Computed properties of BiNbO4 (Cm)

BiNbO4 was built from BiTaO4 (Cm) by replacing Ta by Nb.

How was it computed?
Our DFT code relaxed the cell in r2SCAN, with our DFT code's soft PAW datasets, plane waves to 500 eV, Gaussian smearing of 0.02 eV. That geometry also served for the hybrid HSE06 (VASP). A copy was also relaxed with PBEsol (our DFT code).

Computing times, on virtual CPUs of a shared AMD EPYC server
Method | k-points | One run
r2SCAN (our DFT code) | 7×7×7 | 51 s on 1 CPU
PBEsol (our DFT code) | 7×7×7 | 34 s on 1 CPU
HSE06 (VASP) | 4×4×4 | not given
One run is the wall time to compute the 6-atom cell from scratch, at fixed geometry with those k-points, plus any analysis of its bands, orbitals and charges, which differs between methods.

A machine-learned potential finds that this structure, once disturbed, distorts and gains at least 6 meV per atom. Spin-orbit coupling is left out of the properties listed below, though the crystal holds Bi.

What does the calculation predict?
Band gap (eV): r2SCAN gives 3.05, HSE06 gives 3.92, PBEsol gives 2.50
Formation energy (eV/atom): r2SCAN gives −2.225, PBEsol gives −2.101
Volume per atom (Å³): r2SCAN gives 15.45, PBEsol gives 15.20
Mean static permittivity: r2SCAN gives 18.7, PBEsol gives 22.5

In r2SCAN the gap is indirect; the valence edge is mainly O p; the conduction edge is mainly Nb d.

What has been measured?
A sample of this composition has been made, with a cell that fits P-1 (Muktha et al., 2006).

What is known of its stability?
At 0 K, r2SCAN finds no imaginary vibration at the zone centre, though the machine-learned potential MACE-MPA-0 finds almost no stiffness against one strain.

Where are the atoms?
The crystal is monoclinic (Cm). Its primitive cell in POSCAR format:
BiNbO4
1.0
5.8204 -1.9685 0.0961
5.8204 1.9685 0.0961
-0.4143 0 4.0394
O Nb Bi
4 1 1
Direct
0.1172 0.1172 0.6469
0.2784 0.2784 0.1804
0.4539 0.4539 0.7661
0.8135 0.8135 0.6967
0.2785 0.2785 0.6243
0.9914 0.9914 0.9959